Relaxed structures: W3MoS3Se5

One point defect at a time was put into W3MoS3Se5: S vacancy (site 2 of 3); S vacancy (site 3 of 3); Se vacancy (site 5 of 5). The perfect cell has 36 atoms. Its lattice was held, and the atoms relaxed.

W3MoS3Se5 (P3m1), relaxed in r2SCAN+D3(BJ) (VASP):
{"group": "P3m1", "cell": {"a": 3.248, "c": 25.624}, "sites": [["Mo", "1a", 0, 0, 0.1214], ["S", "1a", 0, 0, 0.8138], ["S", "1a", 0, 0, 0.9337], ["S", "1b", "1/3", "2/3", 0.5656], ["Se", "1a", 0, 0, 0.3119], ["Se", "1a", 0, 0, 0.4434], ["Se", "1b", "1/3", "2/3", 0.056], ["Se", "1b", "1/3", "2/3", 0.1869], ["Se", "1b", "1/3", "2/3", 0.6911], ["W", "1a", 0, 0, 0.625], ["W", "1b", "1/3", "2/3", 0.3776], ["W", "1b", "1/3", "2/3", 0.8737]]}

A neutral S vacancy (site 2 of 3) in W3MoS3Se5 (P3m1), 36-atom cell, relaxed in r2SCAN+D3(BJ) (VASP):
{"group": "P31m", "cell": {"a": 5.625, "c": 25.624}, "sites": [["Mo", "1a", 0, 0, 0.1213], ["Mo", "2b", "1/3", "2/3", 0.1212], ["S", "1a", 0, 0, 0.9315], ["S", "2b", "1/3", "2/3", 0.8134], ["S", "2b", "1/3", "2/3", 0.9331], ["S", "3c", 0, 0.6665, 0.5662], ["Se", "1a", 0, 0, 0.3121], ["Se", "1a", 0, 0, 0.4437], ["Se", "2b", "1/3", "2/3", 0.3121], ["Se", "2b", "1/3", "2/3", 0.4437], ["Se", "3c", 0, 0.6666, 0.1867], ["Se", "3c", 0, 0.6669, 0.0558], ["Se", "3c", 0, 0.6672, 0.6918], ["W", "1a", 0, 0, 0.6255], ["W", "2b", "1/3", "2/3", 0.6257], ["W", "3c", 0, 0.6667, 0.3779], ["W", "3c", 0, 0.6691, 0.8731]]}

A neutral S vacancy (site 2 of 3) in W3MoS3Se5 (P3m1), 36-atom cell, relaxed in rev-vdW-DF2 (VASP):
{"group": "P31m", "cell": {"a": 5.629, "c": 25.65}, "sites": [["Mo", "1a", 0, 0, 0.1211], ["Mo", "2b", "1/3", "2/3", 0.1211], ["S", "1a", 0, 0, 0.9324], ["S", "2b", "1/3", "2/3", 0.8129], ["S", "2b", "1/3", "2/3", 0.9336], ["S", "3c", 0, 0.6665, 0.5657], ["Se", "1a", 0, 0, 0.3112], ["Se", "1a", 0, 0, 0.4444], ["Se", "2b", "1/3", "2/3", 0.3112], ["Se", "2b", "1/3", "2/3", 0.4444], ["Se", "3c", 0, 0.6666, 0.1873], ["Se", "3c", 0, 0.6669, 0.055], ["Se", "3c", 0, 0.6672, 0.6926], ["W", "1a", 0, 0, 0.6256], ["W", "2b", "1/3", "2/3", 0.6257], ["W", "3c", 0, 0.6667, 0.3778], ["W", "3c", 0, 0.6694, 0.873]]}

A neutral S vacancy (site 3 of 3) in W3MoS3Se5 (P3m1), 36-atom cell, relaxed in r2SCAN+D3(BJ) (VASP):
{"group": "P31m", "cell": {"a": 5.625, "c": 25.624}, "sites": [["Mo", "1a", 0, 0, 0.1209], ["Mo", "2b", "1/3", "2/3", 0.1207], ["S", "1a", 0, 0, 0.8162], ["S", "2b", "1/3", "2/3", 0.8145], ["S", "2b", "1/3", "2/3", 0.9342], ["S", "3c", 0, 0.6666, 0.5657], ["Se", "1a", 0, 0, 0.3115], ["Se", "1a", 0, 0, 0.443], ["Se", "2b", "1/3", "2/3", 0.3115], ["Se", "2b", "1/3", "2/3", 0.443], ["Se", "3c", 0, 0.6665, 0.1862], ["Se", "3c", 0, 0.6669, 0.6912], ["Se", "3c", 0, 0.6672, 0.0554], ["W", "1a", 0, 0, 0.6251], ["W", "2b", "1/3", "2/3", 0.6251], ["W", "3c", 0, 0.6667, 0.3772], ["W", "3c", 0, 0.6687, 0.8746]]}

A neutral S vacancy (site 3 of 3) in W3MoS3Se5 (P3m1), 36-atom cell, relaxed in rev-vdW-DF2 (VASP):
{"group": "P31m", "cell": {"a": 5.629, "c": 25.65}, "sites": [["Mo", "1a", 0, 0, 0.1207], ["Mo", "2b", "1/3", "2/3", 0.1206], ["S", "1a", 0, 0, 0.8153], ["S", "2b", "1/3", "2/3", 0.814], ["S", "2b", "1/3", "2/3", 0.9346], ["S", "3c", 0, 0.6666, 0.5652], ["Se", "1a", 0, 0, 0.3108], ["Se", "1a", 0, 0, 0.444], ["Se", "2b", "1/3", "2/3", 0.3108], ["Se", "2b", "1/3", "2/3", 0.444], ["Se", "3c", 0, 0.6665, 0.1868], ["Se", "3c", 0, 0.6669, 0.6922], ["Se", "3c", 0, 0.6672, 0.0545], ["W", "1a", 0, 0, 0.6252], ["W", "2b", "1/3", "2/3", 0.6252], ["W", "3c", 0, 0.6667, 0.3774], ["W", "3c", 0, 0.6689, 0.8745]]}

A neutral Se vacancy (site 5 of 5) in W3MoS3Se5 (P3m1), 36-atom cell, relaxed in r2SCAN+D3(BJ) (VASP):
{"group": "P31m", "cell": {"a": 5.625, "c": 25.624}, "sites": [["Mo", "1a", 0, 0, 0.1214], ["Mo", "2b", "1/3", "2/3", 0.1214], ["S", "1a", 0, 0, 0.8136], ["S", "1a", 0, 0, 0.9334], ["S", "2b", "1/3", "2/3", 0.8136], ["S", "2b", "1/3", "2/3", 0.9335], ["S", "3c", 0, 0.6671, 0.5649], ["Se", "1a", 0, 0, 0.3106], ["Se", "2b", "1/3", "2/3", 0.3145], ["Se", "2b", "1/3", "2/3", 0.4438], ["Se", "3c", 0, 0.6665, 0.1868], ["Se", "3c", 0, 0.6666, 0.6904], ["Se", "3c", 0, 0.6667, 0.056], ["W", "1a", 0, 0, 0.6244], ["W", "2b", "1/3", "2/3", 0.6243], ["W", "3c", 0, 0.6667, 0.8735], ["W", "3c", 0, 0.6834, 0.3786]]}

A neutral Se vacancy (site 5 of 5) in W3MoS3Se5 (P3m1), 36-atom cell, relaxed in rev-vdW-DF2 (VASP):
{"group": "P31m", "cell": {"a": 5.629, "c": 25.65}, "sites": [["Mo", "1a", 0, 0, 0.1212], ["Mo", "2b", "1/3", "2/3", 0.1212], ["S", "1a", 0, 0, 0.813], ["S", "1a", 0, 0, 0.9339], ["S", "2b", "1/3", "2/3", 0.813], ["S", "2b", "1/3", "2/3", 0.9339], ["S", "3c", 0, 0.6671, 0.5646], ["Se", "1a", 0, 0, 0.3096], ["Se", "2b", "1/3", "2/3", 0.3137], ["Se", "2b", "1/3", "2/3", 0.4445], ["Se", "3c", 0, 0.6664, 0.1873], ["Se", "3c", 0, 0.6666, 0.6915], ["Se", "3c", 0, 0.6667, 0.0551], ["W", "1a", 0, 0, 0.6247], ["W", "2b", "1/3", "2/3", 0.6246], ["W", "3c", 0, 0.6667, 0.8734], ["W", "3c", 0, 0.6832, 0.3785]]}
